Orthorhombic GeHfO4 from first principles

This crystal was built from GeSiO4 (C2; itself made from SiO2 by substitution) by replacing Si by Hf.

The geometry is from PBEsol (VASP, 520 eV cutoff) under symmetry constraints. Single-point runs followed with the hybrid HSE06 (VASP). Values from the machine-learned potential MACE-MPA-0 follow a separate relaxation.

Computing times, on virtual CPUs of a shared Intel Xeon server
Method | k-points | One run
PBEsol (VASP) | 6×6×3 | 5.6 min on 1 CPU
r2SCAN (VASP) | 6×6×3 | 4.7 min on 8 CPUs
HSE06 (VASP) | 3×3×2 | 2.8 min on 16 CPUs
MACE-MPA-0 | n/a | under 1 s on 1 CPU
One run is the wall time to compute the 12-atom cell from scratch, at fixed geometry with those k-points, plus any analysis of its bands, orbitals and charges, which differs between methods.

An atom moved by 1.4 Å as the cell relaxed, so its bonds may not be those that it was built with.

The crystal is orthorhombic (Amm2). Its primitive cell in POSCAR format:
GeHfO4
1.0
2.9939 -5.0456 0.0009
2.9939 5.0456 0.0009
-0.0027 0 9.3362
O Hf Ge
8 2 2
Direct
0.9978 0.4748 0.2097
0.5252 0.0022 0.2097
0.9978 0.4748 0.7903
0.5252 0.0022 0.7903
0.6037 0.3963 0
0.2967 0.7033 0.5
0.5254 0.4746 0.7183
0.5254 0.4746 0.2817
0.3347 0.6653 0.2974
0.3347 0.6653 0.7026
0.6668 0.3332 0.175
0.6668 0.3332 0.825

Property | PBEsol | HSE06 | MACE-MPA-0
Band gap (eV) | 4.47 | 6.11 | n/a
Formation energy (eV/atom) | −2.507 | n/a | −2.628
Volume per atom (Å³) | 23.51 | n/a | 23.35
Bulk modulus (GPa) | 19 | n/a | n/a

In PBEsol the gap is direct; the valence edge is mainly O p; the conduction edge is mainly O s and Ge s.

A sample of this composition has been made, with a cell that fits I41/a (quoted by Shwetha et al., 2014).

At 0 K, PBEsol finds a vibration that is very soft or unstable, though local-orbital PBEsol in the program CP2K finds no imaginary vibration at the zone centre.